Tetragonal Pd6Au2CdAg3 from first principles

This crystal was built from Pd3AuZn2 (P4/mmm) by replacing 25% of the Zn by Cd in an ordered pattern, then replacing Zn by Ag.

How was it computed?
We optimised the atoms and lattice with plane-wave r2SCAN in our DFT code, keeping the symmetry. For comparison we relaxed it with PBEsol (our DFT code) and the machine-learned potential SevenNet-0.

Computing times, on virtual CPUs of a shared AMD EPYC server
Method | k-points | One run
r2SCAN (our DFT code) | 8×8×8 | 3.1 min on 1 CPU
PBEsol (our DFT code) | 8×8×8 | 2 min on 1 CPU
r2SCAN+rVV10 (our DFT code) | 8×8×8 | 1.9 min on 2 CPUs
TM (VASP) | 8×8×8 | not given
SevenNet-0 | n/a | under 1 s on 1 CPU
One run is the wall time to compute the 12-atom cell from scratch, at fixed geometry with those k-points, plus any analysis of its bands, orbitals and charges, which differs between methods.

The density of states is a broadened average over interpolated bands, and can be 20% or more from the value at the Fermi level itself.

What does the calculation predict?
Formation energy (eV/atom): r2SCAN gives −0.153, PBEsol gives −0.121, SevenNet-0 gives −0.132
Volume per atom (Å³): r2SCAN gives 16.20, PBEsol gives 15.72, SevenNet-0 gives 16.94
Bulk modulus (GPa): PBEsol gives 163, SevenNet-0 gives 126
Density of states within 0.4 eV of E_F (states/eV per atom): r2SCAN gives 0.49, PBEsol gives 0.60
Shear modulus (GPa): PBEsol gives 45, SevenNet-0 gives 25
Debye temperature from elasticity (K): PBEsol gives 249, SevenNet-0 gives 190

It has no band gap in r2SCAN. The hybrid HSE06 in our DFT code has no result, as it relaxes the crystal to another structure.

What is known of its stability?
At 0 K, r2SCAN finds no imaginary vibration at the zone centre.

Where are the atoms?
data_Pd6Au2CdAg3
_symmetry_space_group_name_H-M 'I4mm'
_symmetry_Int_Tables_number 107
_cell_length_a 4.087
_cell_length_b 4.087
_cell_length_c 23.283
_cell_angle_alpha 90
_cell_angle_beta 90
_cell_angle_gamma 90
loop_
_atom_site_label
_atom_site_fract_x
_atom_site_fract_y
_atom_site_fract_z
Cd1 0 0 0.0831
Ag1 0 0 0.5831
Ag2 0 0 0.4168
Ag3 0 0 0.9169
Pd1 0 0.5 0.0002
Pd2 0 0.5 0.1662
Pd3 0 0.5 0.3336
Au1 0 0 0.2501
Au2 0 0 0.7501